Relaxed structures: Nb2Mn

In Nb2Mn, a fraction x of the Nb atoms was replaced by Ta. Every composition used one cell of 6 atoms with 4 of these sites, and the atoms and the lattice relaxed.

Nb2Mn (I4/mcm), spin-polarized, relaxed in MS0 (VASP):
{"group": "I4/mcm", "cell": {"a": 6.1, "c": 5.134}, "sites": [["Mn", "4a", 0, 0, 0.25], ["Nb", "8h", 0.1629, 0.3371, 0.5]]}

TaNb3Mn2 (Fmm2), spin-polarized, relaxed in PBEsol (our DFT code):
{"group": "Fmm2", "cell": {"a": 5.079, "b": 8.547, "c": 8.587}, "sites": [["Mn", "8b", 0.25, 0.25, 0.2472], ["Nb", "4a", 0, 0, 0.6682], ["Nb", "8c", 0, 0.1638, 0.9986], ["Ta", "4a", 0, 0, 0.3401]]}

TaNb3Mn2 (Fmm2), spin-polarized, relaxed in HSE06 (our DFT code):
{"group": "Fmm2", "cell": {"a": 5.156, "b": 8.852, "c": 8.938}, "sites": [["Mn", "8b", 0.25, 0.25, 0.2454], ["Nb", "4a", 0, 0, 0.6683], ["Nb", "8c", 0, 0.1592, 0.9955], ["Ta", "4a", 0, 0, 0.35]]}

TaNbMn (Ima2), relaxed in PBEsol (our DFT code):
{"group": "Ima2", "cell": {"a": 5.058, "b": 6.083, "c": 6.054}, "sites": [["Mn", "4a", 0, 0, 0.2621], ["Nb", "4b", 0.25, 0.6772, 0.0811], ["Ta", "4b", 0.25, 0.1547, 0.9068]]}

TaNbMn (Ima2), relaxed in MS0 (VASP):
{"group": "Ima2", "cell": {"a": 5.195, "b": 5.947, "c": 6.076}, "sites": [["Mn", "4a", 0, 0, 0.2744], ["Nb", "4b", 0.25, 0.6885, 0.0782], ["Ta", "4b", 0.25, 0.1616, 0.8974]]}

TaNbMn (Ima2), relaxed in r2SCAN+rVV10 (our DFT code):
{"group": "Ima2", "cell": {"a": 5.127, "b": 6.059, "c": 6.082}, "sites": [["Mn", "4a", 0, 0, 0.2694], ["Nb", "4b", 0.25, 0.6854, 0.0798], ["Ta", "4b", 0.25, 0.156, 0.9008]]}

TaNbMn (Ima2), relaxed in HSE06 (our DFT code):
{"group": "Ima2", "cell": {"a": 5.264, "b": 5.94, "c": 6.078}, "sites": [["Mn", "4a", 0, 0, 0.277], ["Nb", "4b", 0.25, 0.6938, 0.0768], ["Ta", "4b", 0.25, 0.1655, 0.8962]]}

Ta3NbMn2 (Fmm2), relaxed in PBEsol (our DFT code):
{"group": "Fmm2", "cell": {"a": 5.023, "b": 8.549, "c": 8.677}, "sites": [["Mn", "8b", 0.25, 0.25, 0.2572], ["Nb", "4a", 0, 0, 0.3251], ["Ta", "4a", 0, 0, 0.6522], ["Ta", "8c", 0, 0.1646, 0.0041]]}

Ta3NbMn2 (Fmm2), relaxed in HSE06 (our DFT code) (doubtful: it relaxed to a cell whose proportions differ from the given one's by over 8%):
{"group": "Fmm2", "cell": {"a": 5.548, "b": 8.318, "c": 8.352}, "sites": [["Mn", "8b", 0.25, 0.25, 0.2509], ["Nb", "4a", 0, 0, 0.3157], ["Ta", "4a", 0, 0, 0.6815], ["Ta", "8c", 0, 0.1824, 0.0006]]}

Ta2Mn (I4/mcm), spin-polarized, relaxed in PBEsol (our DFT code):
{"group": "I4/mcm", "cell": {"a": 6.092, "c": 5.019}, "sites": [["Mn", "4a", 0, 0, 0.25], ["Ta", "8h", 0.1639, 0.3361, 0.5]]}

Ta2Mn (I4/mcm), spin-polarized, relaxed in MS0 (VASP):
{"group": "I4/mcm", "cell": {"a": 6.082, "c": 5.072}, "sites": [["Mn", "4a", 0, 0, 0.25], ["Ta", "8h", 0.1636, 0.3364, 0.5]]}

Ta2Mn (I4/mcm), spin-polarized, relaxed in r2SCAN+rVV10 (our DFT code):
{"group": "I4/mcm", "cell": {"a": 6.159, "c": 5.059}, "sites": [["Mn", "4a", 0, 0, 0.25], ["Ta", "8h", 0.1626, 0.3374, 0.5]]}

Ta2Mn (I4/mcm), spin-polarized, relaxed in HSE06 (our DFT code):
{"group": "I4/mcm", "cell": {"a": 6.275, "c": 5.129}, "sites": [["Mn", "4a", 0, 0, 0.25], ["Ta", "8h", 0.1606, 0.3394, 0.5]]}

Ta2Mn (I4/mcm), spin-polarized, relaxed in HISS (our DFT code) (doubtful):
{"group": "I4/mcm", "cell": {"a": 6.314, "c": 5.141}, "sites": [["Mn", "4a", 0, 0, 0.25], ["Ta", "8h", 0.1589, 0.3411, 0]]}
